Relaxed structures: La6As3PSe2

In La6As3PSe2, every As atom was replaced by In, Sb or Bi. Each began in the structure of La6As3PSe2, and the atoms and the lattice relaxed within its symmetry.

La6As3PSe2 (C2/m), relaxed in PBEsol (our DFT code):
{"group": "C2/m", "cell": {"a": 18.662, "b": 4.285, "c": 8.573, "beta": 103.12}, "sites": [["As", "2a", 0, 0, 0], ["As", "4i", 0.1681, 0.5, 0.3331], ["La", "4i", 0.0015, 0.5, 0.2565], ["La", "4i", 0.1642, 0, 0.5773], ["La", "4i", 0.1644, 0, 0.0878], ["P", "2c", 0, 0, 0.5], ["Se", "4i", 0.1671, 0.5, 0.8347]]}

La6As3PSe2 (C2/m), relaxed in BEEF-vdW (VASP):
{"group": "C2/m", "cell": {"a": 18.98, "b": 4.357, "c": 8.723, "beta": 103.18}, "sites": [["As", "2a", 0, 0, 0], ["As", "4i", 0.1682, 0.5, 0.3334], ["La", "4i", 0.0018, 0.5, 0.2577], ["La", "4i", 0.1637, 0, 0.0893], ["La", "4i", 0.1639, 0, 0.576], ["P", "2c", 0, 0, 0.5], ["Se", "4i", 0.1673, 0.5, 0.8351]]}

La6As3PSe2 (C2/m), relaxed in r2SCAN+SOC (our DFT code):
{"group": "C2/m", "cell": {"a": 18.928, "b": 4.344, "c": 8.698, "beta": 103.18}, "sites": [["As", "2a", 0, 0, 0], ["As", "4i", 0.168, 0.5, 0.3331], ["La", "4i", 0.0017, 0.5, 0.2567], ["La", "4i", 0.1637, 0, 0.089], ["La", "4i", 0.1642, 0, 0.5761], ["P", "2c", 0, 0, 0.5], ["Se", "4i", 0.1674, 0.5, 0.8351]]}

La6As3PSe2 (C2/m), relaxed in HSE06 (our DFT code):
{"group": "C2/m", "cell": {"a": 18.858, "b": 4.328, "c": 8.669, "beta": 103.17}, "sites": [["As", "2a", 0, 0, 0], ["As", "4i", 0.168, 0.5, 0.3331], ["La", "4i", 0.0017, 0.5, 0.2571], ["La", "4i", 0.1636, 0, 0.0892], ["La", "4i", 0.1641, 0, 0.5761], ["P", "2c", 0, 0, 0.5], ["Se", "4i", 0.1674, 0.5, 0.8353]]}

La6In3PSe2 (C2/m), relaxed in PBEsol (our DFT code):
{"group": "C2/m", "cell": {"a": 20.159, "b": 4.289, "c": 9.024, "beta": 111.94}, "sites": [["In", "2a", 0, 0, 0], ["In", "4i", 0.1949, 0.5, 0.4142], ["La", "4i", 0.0039, 0.5, 0.2771], ["La", "4i", 0.1499, 0, 0.6378], ["La", "4i", 0.1756, 0, 0.1171], ["P", "2c", 0, 0, 0.5], ["Se", "4i", 0.164, 0.5, 0.8751]]}

La6In3PSe2 (C2/m), relaxed in HSE06 (our DFT code):
{"group": "C2/m", "cell": {"a": 20.46, "b": 4.321, "c": 9.168, "beta": 111.72}, "sites": [["In", "2a", 0, 0, 0], ["In", "4i", 0.1954, 0.5, 0.4126], ["La", "4i", 0.004, 0.5, 0.2759], ["La", "4i", 0.1493, 0, 0.6357], ["La", "4i", 0.1738, 0, 0.116], ["P", "2c", 0, 0, 0.5], ["Se", "4i", 0.1645, 0.5, 0.8728]]}

La6Sb3PSe2 (C2/m), relaxed in PBEsol (our DFT code):
{"group": "C2/m", "cell": {"a": 19.197, "b": 4.407, "c": 8.815, "beta": 103.12}, "sites": [["La", "4i", 0.001, 0.5, 0.7342], ["La", "4i", 0.1596, 0, 0.5855], ["La", "4i", 0.1684, 0, 0.0778], ["P", "2c", 0, 0, 0.5], ["Sb", "2a", 0, 0, 0], ["Sb", "4i", 0.1691, 0.5, 0.3334], ["Se", "4i", 0.1664, 0.5, 0.8337]]}

La6Sb3PSe2 (C2/m), relaxed in HSE06 (our DFT code):
{"group": "C2/m", "cell": {"a": 19.408, "b": 4.455, "c": 8.916, "beta": 103.1}, "sites": [["La", "4i", 0.0006, 0.5, 0.7339], ["La", "4i", 0.1595, 0, 0.5839], ["La", "4i", 0.1675, 0, 0.0796], ["P", "2c", 0, 0, 0.5], ["Sb", "2a", 0, 0, 0], ["Sb", "4i", 0.1691, 0.5, 0.3335], ["Se", "4i", 0.1667, 0.5, 0.8344]]}

La6Bi3PSe2 (C2/m), relaxed in PBEsol (our DFT code):
{"group": "C2/m", "cell": {"a": 19.371, "b": 4.437, "c": 8.897, "beta": 103.33}, "sites": [["Bi", "2a", 0, 0, 0], ["Bi", "4i", 0.1694, 0.5, 0.3334], ["La", "4i", 0.0019, 0.5, 0.7308], ["La", "4i", 0.1579, 0, 0.5884], ["La", "4i", 0.1697, 0, 0.0744], ["P", "2c", 0, 0, 0.5], ["Se", "4i", 0.1662, 0.5, 0.8335]]}

La6Bi3PSe2 (C2/m), relaxed in BEEF-vdW (VASP):
{"group": "C2/m", "cell": {"a": 19.761, "b": 4.519, "c": 9.082, "beta": 103.41}, "sites": [["Bi", "2a", 0, 0, 0], ["Bi", "4i", 0.1697, 0.5, 0.3331], ["La", "4i", 0.0015, 0.5, 0.7288], ["La", "4i", 0.1571, 0, 0.5863], ["La", "4i", 0.1689, 0, 0.0743], ["P", "2c", 0, 0, 0.5], ["Se", "4i", 0.1664, 0.5, 0.8333]]}

La6Bi3PSe2 (C2/m), relaxed in r2SCAN+SOC (our DFT code):
{"group": "C2/m", "cell": {"a": 19.641, "b": 4.5, "c": 9.022, "beta": 103.28}, "sites": [["Bi", "2a", 0, 0, 0], ["Bi", "4i", 0.1693, 0.5, 0.3334], ["La", "4i", 0.0015, 0.5, 0.7309], ["La", "4i", 0.158, 0, 0.5867], ["La", "4i", 0.1688, 0, 0.076], ["P", "2c", 0, 0, 0.5], ["Se", "4i", 0.1665, 0.5, 0.834]]}

La6Bi3PSe2 (C2/m), relaxed in HSE06 (our DFT code):
{"group": "C2/m", "cell": {"a": 19.572, "b": 4.485, "c": 8.992, "beta": 103.23}, "sites": [["Bi", "2a", 0, 0, 0], ["Bi", "4i", 0.1695, 0.5, 0.3336], ["La", "4i", 0.0013, 0.5, 0.7306], ["La", "4i", 0.1578, 0, 0.5864], ["La", "4i", 0.1685, 0, 0.0765], ["P", "2c", 0, 0, 0.5], ["Se", "4i", 0.1665, 0.5, 0.8343]]}

La6Sb3PSe2 (C2/m), held on the lattice of La6As3PSe2, relaxed in r2SCAN (our DFT code):
{"group": "C2/m", "cell": {"a": 18.93, "b": 4.345, "c": 8.7, "beta": 103.18}, "sites": [["La", "4i", 0.001, 0.5, 0.7347], ["La", "4i", 0.1598, 0, 0.5857], ["La", "4i", 0.1685, 0, 0.0777], ["P", "2c", 0, 0, 0.5], ["Sb", "2a", 0, 0, 0], ["Sb", "4i", 0.1692, 0.5, 0.3333], ["Se", "4i", 0.1665, 0.5, 0.8337]]}

La6Sb3PSe2 (C2/m), held on the lattice of La6As3PSe2, relaxed in PBEsol (our DFT code):
{"group": "C2/m", "cell": {"a": 18.661, "b": 4.285, "c": 8.573, "beta": 103.12}, "sites": [["La", "4i", 0.0012, 0.5, 0.7346], ["La", "4i", 0.1597, 0, 0.5868], ["La", "4i", 0.1692, 0, 0.0764], ["P", "2c", 0, 0, 0.5], ["Sb", "2a", 0, 0, 0], ["Sb", "4i", 0.1693, 0.5, 0.3333], ["Se", "4i", 0.1662, 0.5, 0.8332]]}

La6Sb3PSe2 (C2/m), held on the lattice of La6As3PSe2, relaxed in HSE06 (our DFT code):
{"group": "C2/m", "cell": {"a": 18.858, "b": 4.328, "c": 8.669, "beta": 103.17}, "sites": [["La", "4i", 0.0009, 0.5, 0.7345], ["La", "4i", 0.1597, 0, 0.5856], ["La", "4i", 0.1684, 0, 0.078], ["P", "2c", 0, 0, 0.5], ["Sb", "2a", 0, 0, 0], ["Sb", "4i", 0.1693, 0.5, 0.3335], ["Se", "4i", 0.1665, 0.5, 0.8339]]}
